Relaxed structures: PbGe2SeTe2

One point defect at a time was put into PbGe2SeTe2: Ge-on-Pb antisite; Te vacancy (6-fold site); Se-on-Te antisite (6-fold site). The perfect cell has 24 atoms. Its lattice was held, and the atoms relaxed.

PbGe2SeTe2 (P3m1), relaxed in r2SCAN (VASP):
{"group": "P3m1", "cell": {"a": 4.234, "c": 11.14}, "sites": [["Ge", "1a", 0, 0, 0.9813], ["Ge", "1b", "1/3", "2/3", 0.659], ["Pb", "1c", "2/3", "1/3", 0.2977], ["Se", "1b", "1/3", "2/3", 0.1603], ["Te", "1a", 0, 0, 0.5296], ["Te", "1c", "2/3", "1/3", 0.8512]]}

PbGe2SeTe2 (P3m1), relaxed in PBEsol (GPAW):
{"group": "P3m1", "cell": {"a": 4.194, "c": 10.582}, "sites": [["Ge", "1a", 0, 0, 0.9883], ["Ge", "1b", "1/3", "2/3", 0.6649], ["Pb", "1c", "2/3", "1/3", 0.3036], ["Se", "1b", "1/3", "2/3", 0.152], ["Te", "1a", 0, 0, 0.5239], ["Te", "1c", "2/3", "1/3", 0.8463]]}

PbGe2SeTe2 (P3m1), relaxed in rev-vdW-DF2 (CP2K):
{"group": "P3m1", "cell": {"a": 4.297, "c": 11.072}, "sites": [["Ge", "1a", 0, 0, 0.9862], ["Ge", "1b", "1/3", "2/3", 0.6602], ["Pb", "1c", "2/3", "1/3", 0.2995], ["Se", "1b", "1/3", "2/3", 0.158], ["Te", "1a", 0, 0, 0.5252], ["Te", "1c", "2/3", "1/3", 0.8501]]}

A neutral Ge-on-Pb antisite in PbGe2SeTe2 (P3m1), 24-atom cell, relaxed in r2SCAN (VASP):
{"group": "P3m1", "cell": {"a": 8.467, "c": 11.14}, "sites": [["Ge", "1a", 0, 0, 0.3464], ["Ge", "1b", "1/3", "2/3", 0.7165], ["Ge", "1c", "2/3", "1/3", 0.02], ["Ge", "3d", 0.0014, 0.5007, 0.3439], ["Ge", "3d", 0.1681, 0.3361, 0.0172], ["Pb", "3d", 0.3316, 0.1658, 0.7007], ["Se", "1a", 0, 0, 0.8372], ["Se", "3d", 0.0252, 0.5126, 0.8316], ["Te", "1b", "1/3", "2/3", 0.1492], ["Te", "1c", "2/3", "1/3", 0.4704], ["Te", "3d", 0.1667, 0.3333, 0.4745], ["Te", "3d", 0.3357, 0.1678, 0.147]]}

A neutral Ge-on-Pb antisite in PbGe2SeTe2 (P3m1), 24-atom cell, relaxed in PBEsol (GPAW):
{"group": "P3m1", "cell": {"a": 8.389, "c": 10.582}, "sites": [["Ge", "1a", 0, 0, 0.346], ["Ge", "1b", "1/3", "2/3", 0.7087], ["Ge", "1c", "2/3", "1/3", 0.0149], ["Ge", "3d", 0.0013, 0.5007, 0.3373], ["Ge", "3d", 0.1681, 0.3362, 0.0097], ["Pb", "3d", 0.3329, 0.1665, 0.6957], ["Se", "1a", 0, 0, 0.8458], ["Se", "3d", 0.0253, 0.5127, 0.838], ["Te", "1b", "1/3", "2/3", 0.1536], ["Te", "1c", "2/3", "1/3", 0.475], ["Te", "3d", 0.1686, 0.3373, 0.4811], ["Te", "3d", 0.3353, 0.1677, 0.1517]]}

A neutral Ge-on-Pb antisite in PbGe2SeTe2 (P3m1), 24-atom cell, relaxed in rev-vdW-DF2 (CP2K):
{"group": "P3m1", "cell": {"a": 8.595, "c": 11.072}, "sites": [["Ge", "1a", 0, 0, 0.3475], ["Ge", "1b", "1/3", "2/3", 0.7116], ["Ge", "1c", "2/3", "1/3", 0.015], ["Ge", "3d", 0.0012, 0.5006, 0.3422], ["Ge", "3d", 0.168, 0.336, 0.0121], ["Pb", "3d", 0.332, 0.166, 0.6996], ["Se", "1a", 0, 0, 0.8407], ["Se", "3d", 0.0236, 0.5118, 0.8335], ["Te", "1b", "1/3", "2/3", 0.1502], ["Te", "1c", "2/3", "1/3", 0.4749], ["Te", "3d", 0.1677, 0.3354, 0.4793], ["Te", "3d", 0.3356, 0.1678, 0.1479]]}

A neutral Te vacancy (6-fold site) in PbGe2SeTe2 (P3m1), 24-atom cell, relaxed in r2SCAN (VASP):
23
Lattice="7.3311 -4.2337 0.1627 7.3311 4.2337 0.1627 -0.2472 0 11.1374" pbc="T T T"
Ge 10.705 -2.072 0.557
Se 6.193 -1.925 1.677
Se 2.538 0.111 1.778
Se 9.902 -0.118 1.954
Se 6.282 2.221 2.095
Pb 4.952 0.059 3.419
Pb 8.513 -2.078 3.488
Pb 12.219 -0.001 3.679
Pb 8.516 2.183 3.894
Te 11.085 -1.957 5.912
Te 0.088 0.029 5.873
Te 7.39 0.023 5.915
Te 3.774 -2.011 6.154
Ge 6.168 2.155 7.257
Ge 9.78 0.041 7.402
Ge 2.291 -0.169 7.585
Ge 5.742 -2.172 8.282
Te 8.605 2.194 9.53
Te 12.199 -0.156 9.719
Te 8.37 -2.009 9.809
Ge 6.228 -0.492 10.699
Ge 3.882 -2.151 10.752
Ge 0.002 -0.115 10.902

A neutral Te vacancy (6-fold site) in PbGe2SeTe2 (P3m1), 24-atom cell, relaxed in PBEsol (GPAW):
23
Lattice="7.2632 -4.1944 0.1612 7.2632 4.1944 0.1612 -0.2348 0 10.5791" pbc="T T T"
Ge 10.777 -2.007 0.467
Se 6.123 -1.983 1.574
Se 2.496 0.048 1.646
Se 9.8 -0.05 1.758
Se 6.16 2.173 1.787
Pb 8.567 -2.043 3.416
Pb 4.877 -0.007 3.362
Pb 12.078 -0.032 3.535
Pb 8.43 2.149 3.655
Te 3.641 2.169 5.539
Te 0.009 0.061 5.558
Te 3.666 -2.027 5.698
Te 7.234 -0.009 5.697
Ge 6.195 2.158 7.137
Ge 2.243 -0.151 7.203
Ge 9.629 -0.031 7.226
Ge 5.822 -2.073 7.671
Te 8.413 2.097 9.097
Te 8.371 -2.054 9.176
Te 12.036 -0.065 9.224
Ge 6.413 -0.375 10.183
Ge 3.95 -1.933 10.273
Ge 7.178 4.042 10.662

A neutral Te vacancy (6-fold site) in PbGe2SeTe2 (P3m1), 24-atom cell, relaxed in rev-vdW-DF2 (CP2K):
23
Lattice="7.4415 -4.2974 0.1651 7.4415 4.2974 0.1651 -0.2456 0 11.0688" pbc="T T T"
Ge 10.964 -2.072 0.513
Se 6.292 -2.006 1.685
Se 2.586 0.061 1.758
Se 10.046 -0.081 1.89
Se 6.351 2.231 1.971
Pb 5.023 0.022 3.422
Pb 8.72 -2.109 3.486
Pb 12.381 -0.044 3.656
Pb 8.608 2.215 3.855
Te 0.041 0.056 5.823
Te 3.763 2.237 5.756
Te 7.446 -0.019 5.924
Te 3.796 -2.058 6.014
Ge 6.271 2.193 7.309
Ge 9.901 0.009 7.423
Ge 2.318 -0.184 7.549
Ge 5.883 -2.137 8.1
Te 8.666 2.169 9.531
Te 8.555 -2.06 9.667
Te 12.36 -0.087 9.673
Ge 6.524 -0.388 10.717
Ge 3.937 -2.07 10.76
Ge -0.045 -0.114 10.91

A neutral Se-on-Te antisite (6-fold site) in PbGe2SeTe2 (P3m1), 24-atom cell, relaxed in r2SCAN (VASP):
{"group": "P3m1", "cell": {"a": 8.467, "c": 11.14}, "sites": [["Ge", "1a", 0, 0, 0.3414], ["Ge", "1c", "2/3", "1/3", 0.021], ["Ge", "3d", 0.1755, 0.3509, 0.0221], ["Ge", "3d", 0.5009, 0.0018, 0.3383], ["Pb", "1b", "1/3", "2/3", 0.7002], ["Pb", "3d", 0.3306, 0.1653, 0.7043], ["Se", "1a", 0, 0, 0.8423], ["Se", "1b", "1/3", "2/3", 0.1393], ["Se", "3d", 0.002, 0.501, 0.8406], ["Te", "1c", "2/3", "1/3", 0.4658], ["Te", "3d", 0.1667, 0.3333, 0.4702], ["Te", "3d", 0.3337, 0.1668, 0.1491]]}

A neutral Se-on-Te antisite (6-fold site) in PbGe2SeTe2 (P3m1), 24-atom cell, relaxed in PBEsol (GPAW):
{"group": "P3m1", "cell": {"a": 8.389, "c": 10.582}, "sites": [["Ge", "1a", 0, 0, 0.3352], ["Ge", "1c", "2/3", "1/3", 0.0128], ["Ge", "3d", 0.1761, 0.3523, 0.0166], ["Ge", "3d", 0.5008, 0.0015, 0.3319], ["Pb", "1b", "1/3", "2/3", 0.6938], ["Pb", "3d", 0.3284, 0.1642, 0.6984], ["Se", "1a", 0, 0, 0.8526], ["Se", "1b", "1/3", "2/3", 0.1486], ["Se", "3d", 0.0014, 0.5007, 0.8481], ["Te", "1c", "2/3", "1/3", 0.4709], ["Te", "3d", 0.1669, 0.3337, 0.4754], ["Te", "3d", 0.3329, 0.1664, 0.1529]]}

A neutral Se-on-Te antisite (6-fold site) in PbGe2SeTe2 (P3m1), 24-atom cell, relaxed in rev-vdW-DF2 (CP2K):
{"group": "P3m1", "cell": {"a": 8.595, "c": 11.072}, "sites": [["Ge", "1a", 0, 0, 0.3401], ["Ge", "1c", "2/3", "1/3", 0.0152], ["Ge", "3d", 0.1763, 0.3525, 0.0185], ["Ge", "3d", 0.5004, 0.0008, 0.3364], ["Pb", "1b", "1/3", "2/3", 0.6982], ["Pb", "3d", 0.3294, 0.1647, 0.7025], ["Se", "1a", 0, 0, 0.846], ["Se", "1b", "1/3", "2/3", 0.1444], ["Se", "3d", 0.0018, 0.5009, 0.8426], ["Te", "1c", "2/3", "1/3", 0.4696], ["Te", "3d", 0.1668, 0.3337, 0.4742], ["Te", "3d", 0.3332, 0.1666, 0.1494]]}
